Relaxed structures: PtPd

The amount of Fe in strained PtPd was varied, by putting it in place of one Pt atom in cells of 32, 16 and 8 atoms. In each cell the atoms and the lattice normal to the strained plane relaxed.

Fe substituting for Pt in PtPd (P4/mmm), under -0.75% of biaxial strain in the (001) plane, 6.25% Fe, spin-polarized, relaxed in PBE (VASP):
{"group": "I4/mmm", "cell": {"a": 11.09, "c": 7.95}, "sites": [["Fe", "2a", 0, 0, 0], ["Pd", "16k", 0.1255, 0.3745, 0.25], ["Pd", "16m", 0.1233, 0.1233, 0.2477], ["Pt", "2b", 0, 0, 0.5], ["Pt", "4c", 0, 0.5, 0], ["Pt", "8h", 0.2492, 0.2492, 0], ["Pt", "8i", 0, 0.2457, 0], ["Pt", "8j", 0, 0.2492, 0.5]]}

Fe substituting for Pt in PtPd (P4/mmm), under -0.75% of biaxial strain in the (001) plane, 12.5% Fe, spin-polarized, relaxed in PBE (VASP):
{"group": "I4/mmm", "cell": {"a": 7.842, "c": 7.924}, "sites": [["Fe", "2a", 0, 0, 0], ["Pd", "16n", 0, 0.2477, 0.2467], ["Pt", "2b", 0, 0, 0.5], ["Pt", "4c", 0, 0.5, 0], ["Pt", "8h", 0.2483, 0.2483, 0]]}

Fe substituting for Pt in PtPd (P4/mmm), under -0.75% of biaxial strain in the (001) plane, 25% Fe, spin-polarized, relaxed in PBE (VASP):
{"group": "I4/mmm", "cell": {"a": 5.545, "c": 7.862}, "sites": [["Fe", "2a", 0, 0, 0], ["Pd", "8f", 0.25, 0.25, 0.25], ["Pt", "2b", 0, 0, 0.5], ["Pt", "4c", 0, 0.5, 0]]}
